Relaxed structures: Mg3Zn2O5

In Mg3Zn2O5, one Zn atom in 14 was replaced by Al or Bi. All runs used one cell of 70 atoms, in which the atoms and the lattice relaxed.

Al substituting for Zn in Mg3Zn2O5 (R-3m), 1 in 14, relaxed in PBEsol:
{"group": "R3", "cell": {"a": 7.939, "c": 36.693}, "sites": [["Al", "3a", 0, 0, 0.7987], ["Mg", "3a", 0, 0, 0.0003], ["Mg", "3a", 0, 0, 0.3997], ["Mg", "3a", 0, 0, 0.6005], ["Mg", "9b", 0.0461, 0.2382, 0.0665], ["Mg", "9b", 0.0472, 0.2382, 0.2671], ["Mg", "9b", 0.0475, 0.2378, 0.6666], ["Mg", "9b", 0.1416, 0.7143, 0.3992], ["Mg", "9b", 0.1428, 0.7145, 0.0001], ["Mg", "9b", 0.143, 0.7138, 0.6005], ["O", "3a", 0, 0, 0.0985], ["O", "3a", 0, 0, 0.3004], ["O", "3a", 0, 0, 0.5008], ["O", "3a", 0, 0, 0.6994], ["O", "3a", 0, 0, 0.9013], ["O", "9b", 0.0441, 0.2209, 0.7668], ["O", "9b", 0.0477, 0.238, 0.9672], ["O", "9b", 0.0478, 0.239, 0.3667], ["O", "9b", 0.0507, 0.2399, 0.5681], ["O", "9b", 0.0515, 0.241, 0.1669], ["O", "9b", 0.1416, 0.7141, 0.9013], ["O", "9b", 0.1428, 0.7147, 0.3003], ["O", "9b", 0.1434, 0.7153, 0.7001], ["O", "9b", 0.1452, 0.7177, 0.0984], ["O", "9b", 0.1589, 0.7097, 0.4962], ["Zn", "3a", 0, 0, 0.2006], ["Zn", "9b", 0.0474, 0.2376, 0.8671], ["Zn", "9b", 0.0476, 0.236, 0.4665], ["Zn", "9b", 0.1425, 0.7122, 0.8], ["Zn", "9b", 0.1443, 0.716, 0.2011]]}

Bi substituting for Zn in Mg3Zn2O5 (R-3m), 1 in 14, relaxed in PBEsol:
{"group": "R3", "cell": {"a": 7.996, "c": 37.137}, "sites": [["Bi", "3a", 0, 0, 0.8012], ["Mg", "3a", 0, 0, 0.3989], ["Mg", "3a", 0, 0, 0.6012], ["Mg", "3a", 0, 0, 0.9994], ["Mg", "9b", 0.0479, 0.2386, 0.6662], ["Mg", "9b", 0.0481, 0.2373, 0.2678], ["Mg", "9b", 0.0497, 0.2377, 0.0651], ["Mg", "9b", 0.1402, 0.7153, 0.3975], ["Mg", "9b", 0.1425, 0.7146, 0.6007], ["Mg", "9b", 0.1437, 0.7149, 0.9995], ["O", "3a", 0, 0, 0.0976], ["O", "3a", 0, 0, 0.3005], ["O", "3a", 0, 0, 0.5001], ["O", "3a", 0, 0, 0.6989], ["O", "3a", 0, 0, 0.9014], ["O", "9b", 0.0362, 0.2351, 0.166], ["O", "9b", 0.0449, 0.2366, 0.5692], ["O", "9b", 0.0469, 0.2367, 0.3656], ["O", "9b", 0.0474, 0.2379, 0.9668], ["O", "9b", 0.0488, 0.2458, 0.762], ["O", "9b", 0.1249, 0.7189, 0.5031], ["O", "9b", 0.1403, 0.7114, 0.0981], ["O", "9b", 0.1424, 0.7141, 0.3004], ["O", "9b", 0.1426, 0.713, 0.6989], ["O", "9b", 0.144, 0.7136, 0.9024], ["Zn", "3a", 0, 0, 0.201], ["Zn", "9b", 0.0392, 0.2273, 0.4663], ["Zn", "9b", 0.0508, 0.2457, 0.8696], ["Zn", "9b", 0.1427, 0.7022, 0.7996], ["Zn", "9b", 0.1501, 0.7209, 0.2019]]}
